Relaxed structures: WSeS

One point defect at a time was put into WSeS: Se vacancy (site 2 of 2); S vacancy (site 1 of 2); W vacancy (next to 6 S). The perfect cell has 36 atoms. Its lattice was held, and the atoms relaxed.

A neutral Se vacancy (site 2 of 2) in WSeS (P-3m1), 36-atom cell, relaxed in PBE+D3(BJ) (VASP):
{"group": "P31m", "cell": {"a": 5.568, "c": 24.94}, "sites": [["S", "1a", 0, 0, 0.8165], ["S", "1a", 0, 0, 0.9411], ["S", "2b", "1/3", "2/3", 0.8165], ["S", "2b", "1/3", "2/3", 0.9411], ["S", "3c", 0, 0.3333, 0.0584], ["S", "3c", 0, 0.3335, 0.183], ["Se", "1a", 0, 0, 0.3008], ["Se", "2b", "1/3", "2/3", 0.3048], ["Se", "2b", "1/3", "2/3", 0.4398], ["Se", "3c", 0, 0.3325, 0.5602], ["Se", "3c", 0, 0.3336, 0.6975], ["W", "1a", 0, 0, 0.1207], ["W", "1a", 0, 0, 0.629], ["W", "2b", "1/3", "2/3", 0.1207], ["W", "2b", "1/3", "2/3", 0.6288], ["W", "3c", 0, 0.3174, 0.3717], ["W", "3c", 0, 0.3333, 0.8788]]}

A neutral S vacancy (site 1 of 2) in WSeS (P-3m1), 36-atom cell, relaxed in PBE+D3(BJ) (VASP):
{"group": "P31m", "cell": {"a": 5.568, "c": 24.94}, "sites": [["S", "1a", 0, 0, 0.9398], ["S", "2b", "1/3", "2/3", 0.8164], ["S", "2b", "1/3", "2/3", 0.9405], ["S", "3c", 0, 0.3331, 0.0585], ["S", "3c", 0, 0.3334, 0.1832], ["Se", "1a", 0, 0, 0.3024], ["Se", "1a", 0, 0, 0.4397], ["Se", "2b", "1/3", "2/3", 0.3024], ["Se", "2b", "1/3", "2/3", 0.4397], ["Se", "3c", 0, 0.3327, 0.6983], ["Se", "3c", 0, 0.3335, 0.561], ["W", "1a", 0, 0, 0.1209], ["W", "1a", 0, 0, 0.6296], ["W", "2b", "1/3", "2/3", 0.1208], ["W", "2b", "1/3", "2/3", 0.6297], ["W", "3c", 0, 0.3295, 0.8784], ["W", "3c", 0, 0.3333, 0.3711]]}

A neutral W vacancy (next to 6 S) in WSeS (P-3m1), 36-atom cell, relaxed in PBE+D3(BJ) (VASP):
35
Lattice="0 5.5675 0 -4.8216 -2.7838 0 0 0 24.9399" pbc="T T T"
S -4.757 0.986 1.511
S -1.698 0.96 1.511
S -3.205 3.622 1.511
W -1.613 -0.928 2.713
W -3.22 1.856 3.323
S -1.63 0.839 4.53
S -3.134 3.742 4.53
S -0.074 3.771 4.53
Se -1.613 -0.928 7.518
Se -3.22 1.856 7.51
Se -0.006 1.856 7.51
W -3.221 -1.857 9.225
W -1.613 0.929 9.225
W -0.004 3.712 9.225
Se -1.613 -0.928 10.938
Se -3.22 1.856 10.939
Se -0.006 1.856 10.938
Se -3.22 -1.856 13.975
Se -1.613 0.928 13.975
Se -0.006 3.712 13.975
W -1.613 -0.928 15.688
W -3.22 1.856 15.688
W -0.006 1.856 15.688
Se -3.22 -1.856 17.4
Se -1.613 0.928 17.4
Se -0.006 3.712 17.4
S -1.613 -0.928 20.385
S -3.22 1.856 20.385
S -0.006 1.856 20.386
W -3.22 -1.856 21.94
W -1.613 0.928 21.94
W -0.006 3.712 21.94
S -1.613 -0.928 23.496
S -3.22 1.856 23.49
S -0.006 1.856 23.497
